Relaxed structures: Pb2SeTe

In Pb2SeTe, one Pb atom in 14 was replaced by Li, Ag or Cd. All runs used one cell of 28 atoms, in which the atoms and the lattice relaxed.

Pb2SeTe (R-3m), relaxed in PBE (CP2K):
{"group": "R-3m", "cell": {"a": 4.536, "c": 22.205}, "sites": [["Pb", "6c", 0, 0, 0.2553], ["Se", "3a", 0, 0, 0], ["Te", "3b", 0, 0, 0.5]]}

Li substituting for Pb in Pb2SeTe (R-3m), 1 in 14, relaxed in PBEsol (VASP):
{"group": "R3", "cell": {"a": 11.645, "c": 21.539}, "sites": [["Li", "3a", 0, 0, 0.2656], ["Pb", "3a", 0, 0, 0.7438], ["Pb", "9b", 0.0379, 0.8014, 0.4129], ["Pb", "9b", 0.052, 0.8087, 0.9214], ["Pb", "9b", 0.1376, 0.4287, 0.7427], ["Pb", "9b", 0.1427, 0.4222, 0.2549], ["Se", "3a", 0, 0, 0.9985], ["Se", "9b", 0.0494, 0.8112, 0.666], ["Se", "9b", 0.1485, 0.4379, 0.9981], ["Te", "3a", 0, 0, 0.5001], ["Te", "9b", 0.0434, 0.8171, 0.1682], ["Te", "9b", 0.1434, 0.4279, 0.4996]]}

Li substituting for Pb in Pb2SeTe (R-3m), 1 in 14, relaxed in PBE (CP2K):
{"group": "R3", "cell": {"a": 11.903, "c": 22.091}, "sites": [["Li", "3a", 0, 0, 0.27], ["Pb", "3a", 0, 0, 0.744], ["Pb", "9b", 0.0371, 0.8003, 0.4138], ["Pb", "9b", 0.0521, 0.809, 0.9212], ["Pb", "9b", 0.1375, 0.4284, 0.7428], ["Pb", "9b", 0.1426, 0.4221, 0.2549], ["Se", "3a", 0, 0, 0.998], ["Se", "9b", 0.0487, 0.8107, 0.6657], ["Se", "9b", 0.1483, 0.4362, 0.9977], ["Te", "3a", 0, 0, 0.4999], ["Te", "9b", 0.0442, 0.8167, 0.1676], ["Te", "9b", 0.1429, 0.428, 0.4991]]}

Ag substituting for Pb in Pb2SeTe (R-3m), 1 in 14, relaxed in PBEsol (VASP):
{"group": "R3", "cell": {"a": 11.628, "c": 21.542}, "sites": [["Ag", "3a", 0, 0, 0.7447], ["Pb", "3a", 0, 0, 0.2555], ["Pb", "9b", 0.0407, 0.2389, 0.9244], ["Pb", "9b", 0.0536, 0.2429, 0.4115], ["Pb", "9b", 0.135, 0.7052, 0.2535], ["Pb", "9b", 0.1432, 0.719, 0.7446], ["Se", "3a", 0, 0, 0.0002], ["Se", "9b", 0.041, 0.2229, 0.6693], ["Se", "9b", 0.1443, 0.7165, 0.0001], ["Te", "3a", 0, 0, 0.4999], ["Te", "9b", 0.0497, 0.2394, 0.1665], ["Te", "9b", 0.1529, 0.708, 0.4968]]}

Ag substituting for Pb in Pb2SeTe (R-3m), 1 in 14, relaxed in PBE (CP2K):
{"group": "R3", "cell": {"a": 11.897, "c": 22.079}, "sites": [["Ag", "3a", 0, 0, 0.2557], ["Pb", "3a", 0, 0, 0.7445], ["Pb", "9b", 0.0389, 0.8024, 0.4131], ["Pb", "9b", 0.0517, 0.8097, 0.9213], ["Pb", "9b", 0.1363, 0.4277, 0.7424], ["Pb", "9b", 0.1439, 0.4241, 0.2549], ["Se", "3a", 0, 0, 0.9998], ["Se", "9b", 0.0487, 0.81, 0.6668], ["Se", "9b", 0.1488, 0.4393, 0.9984], ["Te", "3a", 0, 0, 0.5003], ["Te", "9b", 0.043, 0.8188, 0.1697], ["Te", "9b", 0.1434, 0.4275, 0.5001]]}

Cd substituting for Pb in Pb2SeTe (R-3m), 1 in 14, relaxed in PBEsol (VASP):
{"group": "R3", "cell": {"a": 11.677, "c": 21.593}, "sites": [["Cd", "3a", 0, 0, 0.7432], ["Pb", "3a", 0, 0, 0.2556], ["Pb", "9b", 0.0458, 0.2383, 0.9227], ["Pb", "9b", 0.0507, 0.2404, 0.4116], ["Pb", "9b", 0.1399, 0.7103, 0.2552], ["Pb", "9b", 0.1429, 0.7163, 0.7445], ["Se", "3a", 0, 0, 0.9998], ["Se", "9b", 0.0418, 0.2231, 0.6695], ["Se", "9b", 0.144, 0.7164, 0], ["Te", "3a", 0, 0, 0.4998], ["Te", "9b", 0.0491, 0.239, 0.1664], ["Te", "9b", 0.1499, 0.7091, 0.4974]]}

Cd substituting for Pb in Pb2SeTe (R-3m), 1 in 14, relaxed in PBE (CP2K):
{"group": "R3", "cell": {"a": 11.94, "c": 22.103}, "sites": [["Cd", "3a", 0, 0, 0.742], ["Pb", "3a", 0, 0, 0.2555], ["Pb", "9b", 0.0474, 0.238, 0.9222], ["Pb", "9b", 0.05, 0.2403, 0.4117], ["Pb", "9b", 0.1403, 0.71, 0.255], ["Pb", "9b", 0.1428, 0.7161, 0.7452], ["Se", "3a", 0, 0, 0.9999], ["Se", "9b", 0.0421, 0.2232, 0.6696], ["Se", "9b", 0.1439, 0.7162, 0], ["Te", "3a", 0, 0, 0.4997], ["Te", "9b", 0.0489, 0.2391, 0.1665], ["Te", "9b", 0.1502, 0.7096, 0.4974]]}
